Relaxed structures: IrPd3Ge4

In IrPd3Ge4, every Ir atom was replaced by Ni, Ru or Pt. Each began in the structure of IrPd3Ge4, and the atoms and the lattice relaxed within its symmetry.

IrPd3Ge4 (Pm), relaxed in PBEsol (VASP):
{"group": "Pm", "cell": {"a": 5.687, "b": 3.553, "c": 6.21, "beta": 90.19}, "sites": [["Ge", "1a", 0.1801, 0, 0.6155], ["Ge", "1a", 0.6861, 0, 0.2677], ["Ge", "1b", 0.3024, 0.5, 0.1053], ["Ge", "1b", 0.8199, 0.5, 0.7737], ["Ir", "1a", 0.0018, 0, 0.0006], ["Pd", "1a", 0.505, 0, 0.8786], ["Pd", "1b", 0.4959, 0.5, 0.4979], ["Pd", "1b", 0.9947, 0.5, 0.3843]]}

NiPd3Ge4 (Pm), relaxed in r2SCAN (VASP):
{"group": "Pm", "cell": {"a": 5.647, "b": 3.553, "c": 6.167, "beta": 90.06}, "sites": [["Ge", "1a", 0.1768, 0, 0.6205], ["Ge", "1a", 0.6898, 0, 0.2618], ["Ge", "1b", 0.2969, 0.5, 0.1005], ["Ge", "1b", 0.8243, 0.5, 0.7834], ["Ni", "1a", 0.002, 0, 0.9958], ["Pd", "1a", 0.5042, 0, 0.8841], ["Pd", "1b", 0.498, 0.5, 0.4988], ["Pd", "1b", 0.9937, 0.5, 0.3787]]}

RuPd3Ge4 (Pm), relaxed in PBEsol (VASP):
{"group": "Pm", "cell": {"a": 5.81, "b": 3.294, "c": 6.433, "beta": 90.06}, "sites": [["Ge", "1a", 0.18, 0, 0.6313], ["Ge", "1a", 0.6886, 0, 0.2519], ["Ge", "1b", 0.3017, 0.5, 0.119], ["Ge", "1b", 0.8174, 0.5, 0.7599], ["Pd", "1a", 0.504, 0, 0.8795], ["Pd", "1b", 0.497, 0.5, 0.4942], ["Pd", "1b", 0.9961, 0.5, 0.3875], ["Ru", "1a", 0.0009, 0, 0.0001]]}

PtPd3Ge4 (Pm), relaxed in r2SCAN (VASP):
{"group": "Pm", "cell": {"a": 5.749, "b": 3.627, "c": 6.226, "beta": 90.05}, "sites": [["Ge", "1a", 0.1848, 0, 0.6093], ["Ge", "1a", 0.684, 0, 0.2711], ["Ge", "1b", 0.3093, 0.5, 0.1085], ["Ge", "1b", 0.8145, 0.5, 0.7728], ["Pd", "1a", 0.5008, 0, 0.88], ["Pd", "1b", 0.4967, 0.5, 0.4982], ["Pd", "1b", 0.996, 0.5, 0.3848], ["Pt", "1a", 0.9997, 0, 0.999]]}
